Relaxed structures from a DFT study of 2H-MoSe2 (P63/mmc) with V on 3.12% of the Mo sites (5.0×10²⁰ cm⁻³); bulk layered crystal, periodic array of neutral dopants, at the undoped r2SCAN+rVV10 lattice

They can include metastable forms, forms that only their symmetry keeps from distorting, and reference structures, such as a clean host or a free molecule. Many lattices were held, and may come from another functional.

A doped cell (31 Mo, 64 Se and 1 V atoms), relaxed in r2SCAN+rVV10 on the undoped crystal's lattice:
96
Lattice="0 0 -13.0926 6.6107 -11.45 0 -13.2214 0 0" pbc="T T T"
Se -1.654 -10.498 -11.48
Se 1.654 -10.498 -11.48
Se -3.308 -7.635 -11.478
Se 0 -7.635 -11.475
Se 3.308 -7.635 -11.478
Se -8.261 -4.771 -11.48
Se -4.961 -4.771 -11.48
Se -1.654 -4.77 -11.475
Se 1.654 -4.77 -11.475
Se -9.915 -1.906 -11.48
Se -6.611 -1.908 -11.477
Se -3.307 -1.906 -11.48
Se 0 -1.906 -11.478
Se -4.99 -10.477 -11.443
Se 4.99 -10.477 -11.443
Se -6.611 -7.67 -11.443
V -6.611 -9.542 -9.819
Mo -3.295 -9.541 -9.819
Mo 0 -9.547 -9.819
Mo 3.295 -9.541 -9.819
Mo -8.269 -6.67 -9.819
Mo -4.952 -6.67 -9.819
Mo -1.656 -6.681 -9.819
Mo 1.656 -6.681 -9.819
Mo -9.912 -3.814 -9.819
Mo -6.611 -3.817 -9.819
Mo -3.31 -3.814 -9.819
Mo 0 -3.813 -9.819
Mo -11.564 -0.963 -9.819
Mo -8.263 -0.954 -9.819
Mo -4.958 -0.954 -9.819
Mo -1.657 -0.963 -9.819
Se -4.99 -10.477 -8.196
Se -1.654 -10.498 -8.159
Se 1.654 -10.498 -8.159
Se 4.99 -10.477 -8.196
Se -6.611 -7.67 -8.196
Se -3.308 -7.635 -8.161
Se 0 -7.635 -8.164
Se 3.308 -7.635 -8.161
Se -8.261 -4.771 -8.159
Se -4.961 -4.771 -8.159
Se -1.654 -4.77 -8.164
Se 1.654 -4.77 -8.164
Se -9.915 -1.906 -8.159
Se -6.611 -1.908 -8.162
Se -3.307 -1.906 -8.159
Se 0 -1.906 -8.161
Se -6.611 -9.542 -4.934
Se -3.307 -9.542 -4.934
Se 0 -9.542 -4.933
Se 3.307 -9.542 -4.934
Se -8.262 -6.68 -4.934
Se -4.959 -6.68 -4.934
Se -1.653 -6.68 -4.933
Se 1.653 -6.68 -4.933
Se -9.916 -3.817 -4.933
Se -6.611 -3.817 -4.933
Se -3.305 -3.817 -4.933
Se 0 -3.816 -4.933
Se -11.569 -0.953 -4.934
Se -8.264 -0.954 -4.933
Se -4.957 -0.954 -4.933
Se -1.652 -0.953 -4.934
Mo -4.959 -10.495 -3.273
Mo -1.654 -10.495 -3.273
Mo 1.654 -10.495 -3.273
Mo 4.959 -10.495 -3.273
Mo -6.611 -7.634 -3.273
Mo -3.306 -7.634 -3.273
Mo 0 -7.633 -3.273
Mo 3.306 -7.634 -3.273
Mo -8.264 -4.772 -3.273
Mo -4.958 -4.772 -3.273
Mo -1.653 -4.771 -3.273
Mo 1.653 -4.771 -3.273
Mo -9.917 -1.908 -3.273
Mo -6.611 -1.908 -3.273
Mo -3.304 -1.908 -3.273
Mo 0 -1.907 -3.273
Se -6.611 -9.542 -1.612
Se -3.307 -9.542 -1.612
Se 0 -9.542 -1.614
Se 3.307 -9.542 -1.612
Se -8.262 -6.68 -1.612
Se -4.959 -6.68 -1.612
Se -1.653 -6.68 -1.614
Se 1.653 -6.68 -1.614
Se -9.916 -3.817 -1.614
Se -6.611 -3.817 -1.614
Se -3.305 -3.817 -1.614
Se 0 -3.816 -1.614
Se -11.569 -0.953 -1.612
Se -8.264 -0.954 -1.614
Se -4.957 -0.954 -1.614
Se -1.652 -0.953 -1.612
